Relaxed structures: InGa2Al2P5

In InGa2Al2P5, every P atom was replaced by N or As. Each began in the structure of InGa2Al2P5, and the atoms and the lattice relaxed within its symmetry.

InGa2Al2P5 (Imm2), relaxed in r2SCAN (our DFT code):
{"group": "Imm2", "cell": {"a": 3.921, "b": 3.924, "c": 27.815}, "sites": [["Al", "2a", 0, 0, 0.0018], ["Al", "2a", 0, 0, 0.4045], ["Ga", "2a", 0, 0, 0.1952], ["Ga", "2a", 0, 0, 0.5986], ["In", "2a", 0, 0, 0.7998], ["P", "2b", 0, 0.5, 0.1469], ["P", "2b", 0, 0.5, 0.3568], ["P", "2b", 0, 0.5, 0.5502], ["P", "2b", 0, 0.5, 0.743], ["P", "2b", 0, 0.5, 0.9532]]}

InGa2Al2P5 (Imm2), relaxed in AM05 (VASP):
{"group": "Imm2", "cell": {"a": 3.916, "b": 3.919, "c": 27.745}, "sites": [["Al", "2b", 0, 0.5, 0.0018], ["Al", "2b", 0, 0.5, 0.4044], ["Ga", "2b", 0, 0.5, 0.1953], ["Ga", "2b", 0, 0.5, 0.5987], ["In", "2b", 0, 0.5, 0.7997], ["P", "2a", 0, 0, 0.147], ["P", "2a", 0, 0, 0.3565], ["P", "2a", 0, 0, 0.5504], ["P", "2a", 0, 0, 0.7431], ["P", "2a", 0, 0, 0.9532]]}

InGa2Al2P5 (Imm2), relaxed in r2SCAN+D3(BJ)-ATM (our DFT code):
{"group": "Imm2", "cell": {"a": 3.907, "b": 3.911, "c": 27.72}, "sites": [["Al", "2a", 0, 0, 0.0018], ["Al", "2a", 0, 0, 0.4046], ["Ga", "2a", 0, 0, 0.1951], ["Ga", "2a", 0, 0, 0.5986], ["In", "2a", 0, 0, 0.7998], ["P", "2b", 0, 0.5, 0.1469], ["P", "2b", 0, 0.5, 0.3568], ["P", "2b", 0, 0.5, 0.5502], ["P", "2b", 0, 0.5, 0.7429], ["P", "2b", 0, 0.5, 0.9533]]}

InGa2Al2N5 (Imm2), relaxed in PBEsol (our DFT code):
{"group": "Imm2", "cell": {"a": 3.211, "b": 3.212, "c": 22.757}, "sites": [["Al", "2a", 0, 0, 0.0005], ["Al", "2a", 0, 0, 0.4087], ["Ga", "2a", 0, 0, 0.1931], ["Ga", "2a", 0, 0, 0.5951], ["In", "2a", 0, 0, 0.8025], ["N", "2b", 0, 0.5, 0.1442], ["N", "2b", 0, 0.5, 0.3638], ["N", "2b", 0, 0.5, 0.5459], ["N", "2b", 0, 0.5, 0.7415], ["N", "2b", 0, 0.5, 0.9547]]}

InGa2Al2N5 (Imm2), relaxed in r2SCAN+D3(BJ)-ATM (our DFT code):
{"group": "Imm2", "cell": {"a": 3.201, "b": 3.202, "c": 22.739}, "sites": [["Al", "2a", 0, 0, 0.0005], ["Al", "2a", 0, 0, 0.409], ["Ga", "2a", 0, 0, 0.1929], ["Ga", "2a", 0, 0, 0.595], ["In", "2a", 0, 0, 0.8026], ["N", "2b", 0, 0.5, 0.144], ["N", "2b", 0, 0.5, 0.3642], ["N", "2b", 0, 0.5, 0.5457], ["N", "2b", 0, 0.5, 0.7413], ["N", "2b", 0, 0.5, 0.9549]]}

InGa2Al2As5 (Imm2), relaxed in r2SCAN (our DFT code):
{"group": "Imm2", "cell": {"a": 4.068, "b": 4.071, "c": 28.825}, "sites": [["Al", "2b", 0, 0.5, 0.0015], ["Al", "2b", 0, 0.5, 0.4043], ["As", "2a", 0, 0, 0.147], ["As", "2a", 0, 0, 0.3566], ["As", "2a", 0, 0, 0.5499], ["As", "2a", 0, 0, 0.7435], ["As", "2a", 0, 0, 0.953], ["Ga", "2b", 0, 0.5, 0.1955], ["Ga", "2b", 0, 0.5, 0.5986], ["In", "2b", 0, 0.5, 0.8]]}

InGa2Al2As5 (Imm2), relaxed in PBEsol (our DFT code):
{"group": "Imm2", "cell": {"a": 4.065, "b": 4.068, "c": 28.743}, "sites": [["Al", "2a", 0, 0, 0.0015], ["Al", "2a", 0, 0, 0.4042], ["As", "2b", 0, 0.5, 0.1471], ["As", "2b", 0, 0.5, 0.3564], ["As", "2b", 0, 0.5, 0.5501], ["As", "2b", 0, 0.5, 0.7436], ["As", "2b", 0, 0.5, 0.953], ["Ga", "2a", 0, 0, 0.1956], ["Ga", "2a", 0, 0, 0.5986], ["In", "2a", 0, 0, 0.7999]]}

InGa2Al2As5 (Imm2), relaxed in AM05 (VASP):
{"group": "Imm2", "cell": {"a": 4.073, "b": 4.076, "c": 28.807}, "sites": [["Al", "2b", 0, 0.5, 0.0015], ["Al", "2b", 0, 0.5, 0.4042], ["As", "2a", 0, 0, 0.1472], ["As", "2a", 0, 0, 0.3563], ["As", "2a", 0, 0, 0.5501], ["As", "2a", 0, 0, 0.7437], ["As", "2a", 0, 0, 0.9529], ["Ga", "2b", 0, 0.5, 0.1956], ["Ga", "2b", 0, 0.5, 0.5987], ["In", "2b", 0, 0.5, 0.7999]]}

InGa2Al2As5 (Imm2), relaxed in r2SCAN+D3(BJ)-ATM (our DFT code):
{"group": "Imm2", "cell": {"a": 4.053, "b": 4.056, "c": 28.717}, "sites": [["Al", "2a", 0, 0, 0.0016], ["Al", "2a", 0, 0, 0.4044], ["As", "2b", 0, 0.5, 0.147], ["As", "2b", 0, 0.5, 0.3566], ["As", "2b", 0, 0.5, 0.5499], ["As", "2b", 0, 0.5, 0.7435], ["As", "2b", 0, 0.5, 0.9531], ["Ga", "2a", 0, 0, 0.1955], ["Ga", "2a", 0, 0, 0.5985], ["In", "2a", 0, 0, 0.7999]]}

InGa2Al2As5 (Imm2), held on the lattice of InGa2Al2P5, relaxed in r2SCAN (our DFT code):
{"group": "Imm2", "cell": {"a": 3.921, "b": 3.924, "c": 27.816}, "sites": [["Al", "2b", 0, 0.5, 0.0016], ["Al", "2b", 0, 0.5, 0.4045], ["As", "2a", 0, 0, 0.1469], ["As", "2a", 0, 0, 0.3569], ["As", "2a", 0, 0, 0.55], ["As", "2a", 0, 0, 0.7431], ["As", "2a", 0, 0, 0.9532], ["Ga", "2b", 0, 0.5, 0.1953], ["Ga", "2b", 0, 0.5, 0.5985], ["In", "2b", 0, 0.5, 0.7999]]}

InGa2Al2As5 (Imm2), held on the lattice of InGa2Al2P5, relaxed in PBEsol (our DFT code):
{"group": "Imm2", "cell": {"a": 3.913, "b": 3.916, "c": 27.716}, "sites": [["Al", "2a", 0, 0, 0.0016], ["Al", "2a", 0, 0, 0.4044], ["As", "2b", 0, 0.5, 0.147], ["As", "2b", 0, 0.5, 0.3567], ["As", "2b", 0, 0.5, 0.5502], ["As", "2b", 0, 0.5, 0.7432], ["As", "2b", 0, 0.5, 0.9531], ["Ga", "2a", 0, 0, 0.1953], ["Ga", "2a", 0, 0, 0.5986], ["In", "2a", 0, 0, 0.7998]]}

InGa2Al2As5 (Imm2), held on the lattice of InGa2Al2P5, relaxed in r2SCAN+D3(BJ)-ATM (our DFT code):
{"group": "Imm2", "cell": {"a": 3.907, "b": 3.911, "c": 27.72}, "sites": [["Al", "2a", 0, 0, 0.0017], ["Al", "2a", 0, 0, 0.4045], ["As", "2b", 0, 0.5, 0.1469], ["As", "2b", 0, 0.5, 0.3569], ["As", "2b", 0, 0.5, 0.55], ["As", "2b", 0, 0.5, 0.7431], ["As", "2b", 0, 0.5, 0.9532], ["Ga", "2a", 0, 0, 0.1952], ["Ga", "2a", 0, 0, 0.5985], ["In", "2a", 0, 0, 0.7999]]}
